Relaxed structures: NaGe3P3

One point defect at a time was put into NaGe3P3: P vacancy (site 3 of 3); Ge vacancy (next to 1 Ge and 2 P); Ge vacancy (next to 1 Ge and 3 P). The perfect cell has 28 atoms. Its lattice was held, and the atoms relaxed.

NaGe3P3 (Pmc21), relaxed in PBE (GPAW):
{"group": "Pmc2_1", "cell": {"a": 3.666, "b": 8.501, "c": 10.542}, "sites": [["Ge", "2a", 0, 0.0009, 0.852], ["Ge", "2a", 0, 0.2931, 0.7843], ["Ge", "2b", 0.5, 0.1809, 0.0853], ["Na", "2a", 0, 0.3699, 0.4995], ["P", "2a", 0, 0.2287, 0.2212], ["P", "2b", 0.5, 0.0693, 0.4887], ["P", "2b", 0.5, 0.3694, 0.9224]]}

A neutral P vacancy (site 3 of 3) in NaGe3P3 (Pmc21), 28-atom cell, spin-polarized, relaxed in PBE (GPAW) (doubtful: the cell, or its vacuum, may be too small for this result):
27
Lattice="7.3323 0 0 0 -8.5014 0 -3.6661 0 -10.5417" pbc="T T T"
P -1.833 -7.959 -10.482
P 1.833 -7.926 -10.45
Na 0.014 -5.369 -10.387
Na 3.652 -5.369 -10.387
P -1.833 -3.164 -9.727
P 1.833 -3.139 -9.743
Ge -0.013 -8.5 -9
Ge 3.679 -8.5 -9
Ge 0 -2.481 -8.29
Ge 3.666 -2.481 -8.29
P -0.062 -6.565 -7.621
P 3.728 -6.565 -7.621
Ge 1.833 -7.001 -6.314
Ge -1.833 -6.625 -5.96
Na 0.021 -3.118 -5.282
Na 3.645 -3.118 -5.282
P 1.833 -0.608 -5.233
P 5.499 -0.432 -5.156
P 1.833 -5.37 -4.612
Ge 0.049 -0.004 -3.741
Ge 3.617 -0.004 -3.741
Ge 0.432 -6.138 -2.822
Ge 3.235 -6.138 -2.822
P -0.001 -1.97 -2.374
P 3.667 -1.97 -2.374
Ge 1.833 -1.598 -0.933
Ge 5.499 -1.548 -0.936

A neutral Ge vacancy (next to 1 Ge and 2 P) in NaGe3P3 (Pmc21), 28-atom cell, relaxed in PBE (GPAW) (doubtful: the cell, or its vacuum, may be too small for this result):
27
Lattice="7.3323 0 0 0 -8.5014 0 -3.6661 0 -10.5417" pbc="T T T"
P -1.857 -7.983 -10.44
P 1.857 -7.983 -10.44
Na 3.666 -5.435 -10.338
P -1.85 -3.216 -9.763
P 1.85 -3.216 -9.763
Ge 0 -0.127 -9.069
Ge 3.666 -0.038 -8.931
Ge 0 -2.584 -8.357
Ge 3.666 -2.57 -8.259
P 0 -6.69 -7.737
P 3.666 -6.541 -7.512
Ge -1.738 -6.993 -6.185
Ge 1.738 -6.993 -6.185
Na 0 -2.677 -5.465
Na 3.666 -3.133 -5.116
P 1.909 -0.501 -5.009
P 5.424 -0.501 -5.009
P -1.141 -5.209 -4.689
P 1.141 -5.209 -4.689
Ge 0 -0.01 -3.655
Ge 3.666 -8.179 -3.443
Ge 0 -6.122 -2.755
P 0 -2.017 -2.369
P 3.666 -1.898 -2.366
Ge 1.819 -1.61 -0.933
Ge 5.513 -1.61 -0.933
Na 3.666 -5.465 -0.081

A neutral Ge vacancy (next to 1 Ge and 3 P) in NaGe3P3 (Pmc21), 28-atom cell, relaxed in PBE (GPAW) (doubtful: the cell, or its vacuum, may be too small for this result):
27
Lattice="7.3323 0 0 0 -8.5014 0 -3.6661 0 -10.5417" pbc="T T T"
P -1.801 -8.094 -10.487
P 1.801 -8.094 -10.487
Na 0 -5.45 -10.475
Na 3.666 -5.505 -10.425
P -1.847 -3.28 -9.641
P 1.847 -3.28 -9.641
Ge 3.666 -0.158 -9.048
Ge 0 -0.038 -8.957
Ge 0 -2.567 -8.236
Ge 3.666 -2.584 -8.222
P 0 -6.42 -7.707
P 3.666 -6.722 -7.593
Ge -1.761 -6.886 -6.185
Ge 1.761 -6.886 -6.185
Na 0 -3.233 -5.354
P -1.133 -0.524 -5.341
P 1.133 -0.524 -5.341
Na 3.666 -2.598 -5.24
P 1.816 -5.211 -4.493
P 5.516 -5.211 -4.493
Ge 0 -8.348 -3.362
Ge 0 -5.766 -2.968
Ge 3.666 -5.216 -2.899
P 3.666 -2.344 -2.386
P 0 -1.993 -2.327
Ge 1.893 -1.796 -0.917
Ge 5.439 -1.796 -0.917
